Relaxed structures: InSb

Biaxial strain was applied to InSb in the (001) plane. Positive strain is tensile. The atoms and the rest of the lattice relaxed, so that the only stress is the imposed one.

InSb (F-43m), +1% biaxial strain in the (001) plane, relaxed in r2SCAN (VASP):
{"group": "I-4m2", "cell": {"a": 4.683, "c": 6.489}, "sites": [["In", "2a", 0, 0, 0], ["Sb", "2c", 0, 0.5, 0.25]]}

InSb (F-43m), +1% biaxial strain in the (001) plane, relaxed in WC (GPAW):
{"group": "I-4m2", "cell": {"a": 4.64, "c": 6.422}, "sites": [["In", "2a", 0, 0, 0], ["Sb", "2d", 0, 0.5, 0.75]]}

InSb (F-43m), +2% biaxial strain in the (001) plane, relaxed in r2SCAN (VASP):
{"group": "I-4m2", "cell": {"a": 4.73, "c": 6.419}, "sites": [["In", "2a", 0, 0, 0], ["Sb", "2d", 0, 0.5, 0.75]]}

InSb (F-43m), +2% biaxial strain in the (001) plane, relaxed in WC (GPAW):
{"group": "I-4m2", "cell": {"a": 4.686, "c": 6.348}, "sites": [["In", "2a", 0, 0, 0], ["Sb", "2d", 0, 0.5, 0.75]]}

InSb (F-43m), +3% biaxial strain in the (001) plane, relaxed in r2SCAN (VASP):
{"group": "I-4m2", "cell": {"a": 4.776, "c": 6.347}, "sites": [["In", "2a", 0, 0, 0], ["Sb", "2c", 0, 0.5, 0.25]]}

InSb (F-43m), +3% biaxial strain in the (001) plane, relaxed in WC (GPAW):
{"group": "I-4m2", "cell": {"a": 4.732, "c": 6.273}, "sites": [["In", "2a", 0, 0, 0], ["Sb", "2d", 0, 0.5, 0.75]]}

InSb (F-43m), +3% biaxial strain in the (001) plane, other dimensions held, relaxed in r2SCAN (VASP):
{"group": "I-4m2", "cell": {"a": 4.776, "c": 6.558}, "sites": [["In", "2a", 0, 0, 0], ["Sb", "2c", 0, 0.5, 0.25]]}

InSb (F-43m), +3% biaxial strain in the (001) plane, other dimensions held, relaxed in WC (GPAW):
{"group": "I-4m2", "cell": {"a": 4.732, "c": 6.497}, "sites": [["In", "2a", 0, 0, 0], ["Sb", "2d", 0, 0.5, 0.75]]}
